Relaxed structures: InGaAs2

In InGaAs2, one In atom in 7 was replaced by Zn or Pb. All runs used one cell of 28 atoms, in which the atoms and the lattice relaxed.

Zn substituting for In in InGaAs2 (R3m), 1 in 7, relaxed in PBEsol (VASP):
{"group": "R3", "cell": {"a": 10.89, "c": 20.326}, "sites": [["As", "3a", 0, 0, 0.2345], ["As", "3a", 0, 0, 0.7376], ["As", "9b", 0.0436, 0.2216, 0.4021], ["As", "9b", 0.0476, 0.239, 0.8937], ["As", "9b", 0.1427, 0.7142, 0.2278], ["As", "9b", 0.1438, 0.7152, 0.7378], ["Ga", "3a", 0, 0, 0.8577], ["Ga", "9b", 0.0473, 0.2372, 0.522], ["Ga", "9b", 0.1459, 0.7129, 0.8583], ["In", "9b", 0.0491, 0.2429, 0.023], ["In", "9b", 0.1439, 0.7199, 0.3571], ["Zn", "3a", 0, 0, 0.3547]]}

Pb substituting for In in InGaAs2 (R3m), 1 in 7, relaxed in PBEsol (VASP):
{"group": "R3", "cell": {"a": 11.025, "c": 20.658}, "sites": [["As", "3a", 0, 0, 0.4049], ["As", "3a", 0, 0, 0.9198], ["As", "9b", 0.0482, 0.8096, 0.5821], ["As", "9b", 0.0489, 0.8103, 0.0721], ["As", "9b", 0.1366, 0.4202, 0.403], ["As", "9b", 0.1431, 0.4287, 0.9153], ["Ga", "3a", 0, 0, 0.2857], ["Ga", "9b", 0.0485, 0.8079, 0.9534], ["Ga", "9b", 0.1433, 0.4287, 0.2841], ["In", "9b", 0.045, 0.809, 0.454], ["In", "9b", 0.1454, 0.43, 0.7872], ["Pb", "3a", 0, 0, 0.7862]]}
